Computed properties of BaSrZr2Te6 (P-6m2)

BaSrZr2Te6 was built from BaSrTi2S6 (P-6m2; itself made from BaTiS3 by substitution) by replacing Ti by Zr, then replacing S by Te.

How was it computed?
GPAW relaxed the cell in PBE, with GPAW's PBE PAW data sets, plane waves to 550 eV, Gaussian smearing of 0.1 eV. A copy was also relaxed with the machine-learned potential PET-OMat-S.

Computing times, on virtual CPUs of a shared server
Method | k-points | One run
PBE (GPAW) | 6×6×5 | 3.8 min on 4 CPUs
SCAN (VASP) | 6×6×5 | not given
HSE06 (VASP) | 3×3×3 | not given
PET-OMat-S | n/a | under 1 s on 1 CPU
One run is the wall time to compute the 10-atom cell from scratch, at fixed geometry with those k-points, plus any analysis of its bands, orbitals and charges, which differs between methods.

A machine-learned potential finds that this structure, once disturbed, distorts and gains at least 82 meV per atom. The density of states is a broadened average over interpolated bands, and can be 20% or more from the value at the Fermi level itself.

Where are the atoms?
{"space_group": "P-6m2 (No. 187)", "abc_angstrom": [7.751, 7.751, 6.595], "angles": [90, 90, 120], "sites": [["Te", "3k", 0.0217, 0.5108, 0.5], ["Te", "3j", 0.3106, 0.1553, 0], ["Zr", "2i", 0.6667, 0.3333, 0.2497], ["Sr", "1b", 0, 0, 0.5], ["Ba", "1c", 0.3333, 0.6667, 0]]}

What does the calculation predict?
Property | Method and value
Formation energy (eV/atom) | PBE gives −1.103, PET-OMat-S gives −1.101
Volume per atom (Å³) | PBE gives 34.31, PET-OMat-S gives 34.44
Density of states at E_F (states/eV per atom) | PBE gives 0.41
Highest phonon at Γ (cm⁻¹) | PET-OMat-S gives 219

It has no band gap in PBE, and the states at the Fermi level are mainly Te p and Zr d.

What is known of its stability?
At 0 K, local-orbital PBE in the program CP2K finds it unstable, with imaginary vibration at the zone centre (down to 61i cm⁻¹).